Relaxed structures: Sn2S3Se

The amount of Bi in Sn2S3Se was varied, by putting it in place of one S atom (site 2 of 6) in cells of 36 and 12 atoms. In each cell the atoms and the lattice relaxed.

Bi substituting for S (site 2 of 6) in Sn2S3Se (P3m1), 5.56% Bi, spin-polarized, relaxed in PBE+D3(BJ) (VASP):
{"group": "P31m", "cell": {"a": 6.464, "c": 23.451}, "sites": [["Bi", "1a", 0, 0, 0.7698], ["S", "1a", 0, 0, 0.2539], ["S", "1a", 0, 0, 0.4985], ["S", "2b", "1/3", "2/3", 0.2538], ["S", "2b", "1/3", "2/3", 0.4984], ["S", "2b", "1/3", "2/3", 0.7457], ["S", "3c", 0, 0.333, 0.3742], ["S", "3c", 0, 0.6627, 0.6176], ["S", "3c", 0, 0.6668, 0.1295], ["Se", "1a", 0, 0, 0.0077], ["Se", "2b", "1/3", "2/3", 0.0082], ["Se", "3c", 0, 0.3374, 0.8676], ["Sn", "3c", 0, 0.3332, 0.1918], ["Sn", "3c", 0, 0.3414, 0.6801], ["Sn", "3c", 0, 0.6665, 0.4363], ["Sn", "3c", 0, 0.6683, 0.9388]]}

Bi substituting for S (site 2 of 6) in Sn2S3Se (P3m1), 16.7% Bi, relaxed in PBE+D3(BJ) (VASP):
12
Lattice="1.8637 -3.2281 0 -3.7274 0 0 0 0 -23.8854" pbc="T T T"
Sn -1.864 -1.076 -22.635
Se 0 -2.152 -20.799
Bi 0 0 -18.558
Sn 0 -2.152 -15.987
S -1.864 -1.076 -14.519
S 0 0 -11.741
Sn -1.864 -1.076 -10.276
S 0 -2.152 -8.822
S 0 0 -6.006
Sn 0 -2.152 -4.549
S -1.864 -1.076 -3.083
Se 0 0 -0.366
